Relaxed structures: Cu2CdGeSe4

In Cu2CdGeSe4, one Cd atom in 4 was replaced by Li or Na. All runs used one cell of 32 atoms, in which the atoms and the lattice relaxed.

Li substituting for Cd in Cu2CdGeSe4 (I-42m), 1 in 4, relaxed in r2SCAN:
{"group": "I-4m2", "cell": {"a": 8.118, "c": 22.133}, "sites": [["Cd", "2b", 0, 0, 0.5], ["Cd", "2c", 0, 0.5, 0.25], ["Cd", "2d", 0, 0.5, 0.75], ["Cu", "16j", 0.2454, 0.2502, 0.123], ["Ge", "4e", 0, 0, 0.2505], ["Ge", "4f", 0, 0.5, 0.0024], ["Li", "2a", 0, 0, 0], ["Se", "8i", 0, 0.2306, 0.8179], ["Se", "8i", 0, 0.2317, 0.3185], ["Se", "8i", 0, 0.2605, 0.0639], ["Se", "8i", 0, 0.2705, 0.5673]]}

Li substituting for Cd in Cu2CdGeSe4 (I-42m), 1 in 4, relaxed in PBEsol:
{"group": "I-4m2", "cell": {"a": 8.054, "c": 22.017}, "sites": [["Cd", "2b", 0, 0, 0.5], ["Cd", "2c", 0, 0.5, 0.25], ["Cd", "2d", 0, 0.5, 0.75], ["Cu", "16j", 0.2457, 0.2502, 0.1232], ["Ge", "4e", 0, 0, 0.2505], ["Ge", "4f", 0, 0.5, 0.0025], ["Li", "2a", 0, 0, 0], ["Se", "8i", 0, 0.2328, 0.8188], ["Se", "8i", 0, 0.2339, 0.3194], ["Se", "8i", 0, 0.258, 0.0646], ["Se", "8i", 0, 0.2687, 0.5681]]}

Na substituting for Cd in Cu2CdGeSe4 (I-42m), 1 in 4, relaxed in r2SCAN:
{"group": "I-4m2", "cell": {"a": 8.208, "c": 22.012}, "sites": [["Cd", "2b", 0, 0, 0.5], ["Cd", "2c", 0, 0.5, 0.25], ["Cd", "2d", 0, 0.5, 0.75], ["Cu", "16j", 0.2486, 0.249, 0.3757], ["Ge", "4e", 0, 0, 0.2489], ["Ge", "4f", 0, 0.5, 0.0043], ["Na", "2a", 0, 0, 0], ["Se", "8i", 0, 0.2289, 0.3171], ["Se", "8i", 0, 0.232, 0.8184], ["Se", "8i", 0, 0.2715, 0.5663], ["Se", "8i", 0, 0.2726, 0.0699]]}

Na substituting for Cd in Cu2CdGeSe4 (I-42m), 1 in 4, relaxed in PBEsol:
{"group": "I-4m2", "cell": {"a": 8.144, "c": 21.916}, "sites": [["Cd", "2b", 0, 0, 0.5], ["Cd", "2c", 0, 0.5, 0.25], ["Cd", "2d", 0, 0.5, 0.75], ["Cu", "16j", 0.2484, 0.2485, 0.6246], ["Ge", "4e", 0, 0, 0.2488], ["Ge", "4f", 0, 0.5, 0.0044], ["Na", "2a", 0, 0, 0], ["Se", "8i", 0, 0.2309, 0.3179], ["Se", "8i", 0, 0.2343, 0.8193], ["Se", "8i", 0, 0.2695, 0.5671], ["Se", "8i", 0, 0.2715, 0.0712]]}
